Relaxed structures: LaC2

A uniaxial stress strained LaC2 along [001]. Positive strain is tensile. The atoms and the rest of the lattice relaxed, so that the only stress is the imposed one.

LaC2 (I4/mmm), relaxed in WC (SIESTA):
{"group": "I4/mmm", "cell": {"a": 3.88, "c": 6.553}, "sites": [["C", "4e", 0, 0, 0.3992], ["La", "2a", 0, 0, 0]]}

LaC2 (I4/mmm), -0.8% uniaxial strain along [001], relaxed in PBEsol (GPAW):
{"group": "I4/mmm", "cell": {"a": 3.892, "c": 6.477}, "sites": [["C", "4e", 0, 0, 0.4001], ["La", "2a", 0, 0, 0]]}

LaC2 (I4/mmm), -0.8% uniaxial strain along [001], relaxed in PBE (VASP):
{"group": "I4/mmm", "cell": {"a": 3.953, "c": 6.518}, "sites": [["C", "4e", 0, 0, 0.4006], ["La", "2a", 0, 0, 0]]}

LaC2 (I4/mmm), -0.8% uniaxial strain along [001], relaxed in r2SCAN (VASP):
{"group": "I4/mmm", "cell": {"a": 3.955, "c": 6.517}, "sites": [["C", "4e", 0, 0, 0.4011], ["La", "2a", 0, 0, 0]]}

LaC2 (I4/mmm), -0.8% uniaxial strain along [001], relaxed in WC (SIESTA):
{"group": "I4/mmm", "cell": {"a": 3.883, "c": 6.501}, "sites": [["C", "4e", 0, 0, 0.3985], ["La", "2a", 0, 0, 0]]}

LaC2 (I4/mmm), +0.8% uniaxial strain along [001], relaxed in PBEsol (GPAW):
{"group": "I4/mmm", "cell": {"a": 3.885, "c": 6.581}, "sites": [["C", "4e", 0, 0, 0.4014], ["La", "2a", 0, 0, 0]]}

LaC2 (I4/mmm), +0.8% uniaxial strain along [001], relaxed in PBE (VASP):
{"group": "I4/mmm", "cell": {"a": 3.945, "c": 6.623}, "sites": [["C", "4e", 0, 0, 0.402], ["La", "2a", 0, 0, 0]]}

LaC2 (I4/mmm), +0.8% uniaxial strain along [001], relaxed in r2SCAN (VASP):
{"group": "I4/mmm", "cell": {"a": 3.947, "c": 6.622}, "sites": [["C", "4e", 0, 0, 0.4025], ["La", "2a", 0, 0, 0]]}

LaC2 (I4/mmm), +0.8% uniaxial strain along [001], relaxed in WC (SIESTA):
{"group": "I4/mmm", "cell": {"a": 3.876, "c": 6.605}, "sites": [["C", "4e", 0, 0, 0.3998], ["La", "2a", 0, 0, 0]]}

LaC2 (I4/mmm), +1.6% uniaxial strain along [001], relaxed in PBEsol (GPAW):
{"group": "I4/mmm", "cell": {"a": 3.882, "c": 6.633}, "sites": [["C", "4e", 0, 0, 0.4021], ["La", "2a", 0, 0, 0]]}

LaC2 (I4/mmm), +1.6% uniaxial strain along [001], relaxed in PBE (VASP):
{"group": "I4/mmm", "cell": {"a": 3.942, "c": 6.676}, "sites": [["C", "4e", 0, 0, 0.4027], ["La", "2a", 0, 0, 0]]}

LaC2 (I4/mmm), +1.6% uniaxial strain along [001], relaxed in r2SCAN (VASP):
{"group": "I4/mmm", "cell": {"a": 3.944, "c": 6.674}, "sites": [["C", "4e", 0, 0, 0.4032], ["La", "2a", 0, 0, 0]]}

LaC2 (I4/mmm), +1.6% uniaxial strain along [001], relaxed in WC (SIESTA):
{"group": "I4/mmm", "cell": {"a": 3.872, "c": 6.658}, "sites": [["C", "4e", 0, 0, 0.4005], ["La", "2a", 0, 0, 0]]}

LaC2 (I4/mmm), +1.6% uniaxial strain along [001], other dimensions held, relaxed in PBEsol (GPAW):
{"group": "I4/mmm", "cell": {"a": 3.889, "c": 6.633}, "sites": [["C", "4e", 0, 0, 0.4021], ["La", "2a", 0, 0, 0]]}

LaC2 (I4/mmm), +1.6% uniaxial strain along [001], other dimensions held, relaxed in PBE (VASP):
{"group": "I4/mmm", "cell": {"a": 3.949, "c": 6.676}, "sites": [["C", "4e", 0, 0, 0.4027], ["La", "2a", 0, 0, 0]]}

LaC2 (I4/mmm), +1.6% uniaxial strain along [001], other dimensions held, relaxed in r2SCAN (VASP):
{"group": "I4/mmm", "cell": {"a": 3.951, "c": 6.674}, "sites": [["C", "4e", 0, 0, 0.4032], ["La", "2a", 0, 0, 0]]}

LaC2 (I4/mmm), +1.6% uniaxial strain along [001], other dimensions held, relaxed in WC (SIESTA):
{"group": "I4/mmm", "cell": {"a": 3.88, "c": 6.658}, "sites": [["C", "4e", 0, 0, 0.4005], ["La", "2a", 0, 0, 0]]}
